Relaxed structures: Sr2MnReO6

Hydrostatic pressure was applied to Sr2MnReO6. The atoms and the lattice relaxed at each pressure.

Sr2MnReO6 (Fm-3m), spin-polarized, unstable to distortion according to a learned potential, relaxed in r2SCAN (VASP) (doubtful):
{"group": "Fm-3m", "cell": {"a": 7.92}, "sites": [["Mn", "4a", 0, 0, 0], ["O", "24e", 0, 0, 0.2547], ["Re", "4b", 0, 0, 0.5], ["Sr", "8c", 0.25, 0.25, 0.25]]}

Sr2MnReO6 (Fm-3m), spin-polarized, unstable to distortion according to a learned potential, relaxed in BEEF-vdW (VASP) (doubtful):
{"group": "Fm-3m", "cell": {"a": 8.013}, "sites": [["Mn", "4a", 0, 0, 0], ["O", "24e", 0, 0, 0.2557], ["Re", "4b", 0, 0, 0.5], ["Sr", "8c", 0.25, 0.25, 0.25]]}

Sr2MnReO6 (Fm-3m), at 4 GPa, spin-polarized, relaxed in r2SCAN (VASP) (doubtful):
{"group": "Fm-3m", "cell": {"a": 7.813}, "sites": [["Mn", "4a", 0, 0, 0], ["O", "24e", 0, 0, 0.2504], ["Re", "4b", 0, 0, 0.5], ["Sr", "8c", 0.25, 0.25, 0.25]]}

Sr2MnReO6 (Fm-3m), at 4 GPa, spin-polarized, relaxed in PBEsol (VASP) (doubtful):
{"group": "Fm-3m", "cell": {"a": 7.723}, "sites": [["Mn", "4a", 0, 0, 0], ["O", "24e", 0, 0, 0.2478], ["Re", "4b", 0, 0, 0.5], ["Sr", "8c", 0.25, 0.25, 0.25]]}

Sr2MnReO6 (Fm-3m), at 4 GPa, spin-polarized, relaxed in BEEF-vdW (VASP) (doubtful):
{"group": "Fm-3m", "cell": {"a": 7.885}, "sites": [["Mn", "4a", 0, 0, 0], ["O", "24e", 0, 0, 0.2511], ["Re", "4b", 0, 0, 0.5], ["Sr", "8c", 0.25, 0.25, 0.25]]}

Sr2MnReO6 (Fm-3m), at 8 GPa, spin-polarized, relaxed in r2SCAN (VASP) (doubtful):
{"group": "Fm-3m", "cell": {"a": 7.735}, "sites": [["Mn", "4a", 0, 0, 0], ["O", "24e", 0, 0, 0.2478], ["Re", "4b", 0, 0, 0.5], ["Sr", "8c", 0.25, 0.25, 0.25]]}

Sr2MnReO6 (Fm-3m), at 8 GPa, spin-polarized, relaxed in PBEsol (VASP) (doubtful):
{"group": "Fm-3m", "cell": {"a": 7.666}, "sites": [["Mn", "4a", 0, 0, 0], ["O", "24e", 0, 0, 0.2468], ["Re", "4b", 0, 0, 0.5], ["Sr", "8c", 0.25, 0.25, 0.25]]}

Sr2MnReO6 (Fm-3m), at 8 GPa, spin-polarized, relaxed in BEEF-vdW (VASP) (doubtful):
{"group": "Fm-3m", "cell": {"a": 7.802}, "sites": [["Mn", "4a", 0, 0, 0], ["O", "24e", 0, 0, 0.2488], ["Re", "4b", 0, 0, 0.5], ["Sr", "8c", 0.25, 0.25, 0.25]]}

Sr2MnReO6 (Fm-3m), at 16 GPa, spin-polarized, relaxed in r2SCAN (VASP) (doubtful):
{"group": "Fm-3m", "cell": {"a": 7.63}, "sites": [["Mn", "4a", 0, 0, 0], ["O", "24e", 0, 0, 0.2455], ["Re", "4b", 0, 0, 0.5], ["Sr", "8c", 0.25, 0.25, 0.25]]}

Sr2MnReO6 (Fm-3m), at 16 GPa, spin-polarized, relaxed in PBEsol (VASP) (doubtful):
{"group": "Fm-3m", "cell": {"a": 7.551}, "sites": [["Mn", "4a", 0, 0, 0], ["O", "24e", 0, 0, 0.2451], ["Re", "4b", 0, 0, 0.5], ["Sr", "8c", 0.25, 0.25, 0.25]]}

Sr2MnReO6 (Fm-3m), at 16 GPa, spin-polarized, relaxed in BEEF-vdW (VASP) (doubtful):
{"group": "Fm-3m", "cell": {"a": 7.689}, "sites": [["Mn", "4a", 0, 0, 0], ["O", "24e", 0, 0, 0.2469], ["Re", "4b", 0, 0, 0.5], ["Sr", "8c", 0.25, 0.25, 0.25]]}
